CaLa4HgSe8 (I-4)

CaLa4HgSe8 was built from CaLa4CdSe8 (I-4; itself made from CaLa2S4 by substitution) by replacing Cd by Hg.

VASP relaxed the cell in PBE, with PBE PAW potentials (Ca_sv, Se, La, Hg), a 450 eV cutoff, Gaussian smearing of 0.02 eV. That geometry also served for the hybrid HSE06 (VASP). A copy was also relaxed with the machine-learned potential PET-OMat-S.

Computing times, on virtual CPUs of a shared server
Method | k-points | One run
PBE (VASP) | 4×4×4 | 3.8 min on 4 CPUs
HSE06 (VASP) | 2×2×2 | 3.4 min on 12 CPUs
PET-OMat-S | n/a | under 1 s on 1 CPU
One run is the wall time to compute the 14-atom cell from scratch, at fixed geometry with those k-points, plus any analysis of its bands, orbitals and charges, which differs between methods.

A machine-learned potential finds that this structure, once disturbed, distorts and gains at least 28 meV per atom. Spin-orbit coupling is left out of the properties listed below, though the crystal holds Hg.

Method | Band gap (eV) | Formation energy (eV/atom) | Volume per atom (Å³) | Harmonic-mean electron mass (m_e)
PBE | 0.44 | −1.719 | 26.83 | 0.160
HSE06 | 1.18 | n/a | n/a | n/a
PET-OMat-S | n/a | −1.715 | 26.85 | n/a

In PBE the gap is direct; the valence edge is mainly Se p; the conduction edge is mainly Hg s and Se p. PBEsol in the program GPAW has no result, as it didn't converge within the allowed steps.

At 0 K, PET-OMat-S finds it unstable against strain.

The crystal is tetragonal (I-4). Its primitive cell in extended XYZ format, in Å:
14
Lattice="-4.4952 4.4952 4.6472 4.4952 -4.4952 4.6472 4.4952 4.4952 -4.6472" pbc="T T T"
Ca 0 4.495 2.324
Se 5.221 2.815 -1.691
Se 2.827 0.539 0.449
Se 2.815 3.77 1.691
Se 1.668 3.957 5.096
Se 3.957 -1.668 4.198
Se 0.539 6.163 -0.449
Se 1.681 0.725 6.338
Se -0.725 1.681 2.956
Hg 0 0 0
La -1.19 2.185 5.898
La 2.185 1.19 3.397
La 5.685 2.31 1.25
La 2.31 3.305 -1.25